Computed properties of Na4Li2CdCl8 (I4/mmm)

Na4Li2CdCl8 was derived from Na6CdCl8 (Fm-3m) by replacing 33.3% of the Na by Li in an ordered pattern.

How was it computed?
We optimised the atoms and lattice with plane-wave PBE in GPAW, keeping the symmetry. For comparison we relaxed it with the machine-learned potential SevenNet-0+D3(BJ).

Computing times, on virtual CPUs of a shared server
Method | k-points | One run
PBE (GPAW) | 4×4×4 | 3.7 min on 2 CPUs
SevenNet-0+D3(BJ) | n/a | under 1 s on 1 CPU
One run is the wall time to compute the 15-atom cell from scratch, at fixed geometry with those k-points, plus any analysis of its bands, orbitals and charges, which differs between methods.

A machine-learned potential finds that this structure, once disturbed, distorts and gains at least 6 meV per atom.

Where are the atoms?
The crystal is tetragonal (I4/mmm). Its primitive cell in extended XYZ format, in Å:
15
Lattice="0 5.5569 5.5534 5.5534 0 5.5534 5.5534 5.5569 0" pbc="T T T"
Na 2.777 2.778 5.553
Na 0 2.778 2.777
Na 5.553 2.778 2.777
Na 2.777 2.778 0
Li 2.777 0 2.777
Li 2.777 5.557 2.777
Cl 5.553 8.47 5.553
Cl 2.777 2.778 2.777
Cl 8.33 8.335 8.33
Cl 5.553 2.644 5.553
Cl 8.441 5.557 5.553
Cl 2.665 5.557 5.553
Cl 5.553 5.557 8.441
Cl 5.553 5.557 2.665
Cd 0 0 0

Na has 6 Cl at 2.78 Å; Li has 6 Cl at 2.78 Å; Cd has 6 Cl at 2.64 to 2.67 Å.

What does the calculation predict?
Method | Band gap (eV) | Formation energy (eV/atom) | Volume per atom (Å³) | Harmonic-mean electron mass (m_e)
PBE | 4.15 | −1.692 | 22.85 | 0.510
SevenNet-0+D3(BJ) | n/a | −1.832 | 21.46 | n/a

In PBE the gap is direct; the valence edge is mainly Cl p; the conduction edge is mainly Cd s and Cl s.

What is known of its stability?
At 0 K, PBE finds it unstable, with imaginary vibration at the zone centre (down to 122i cm⁻¹).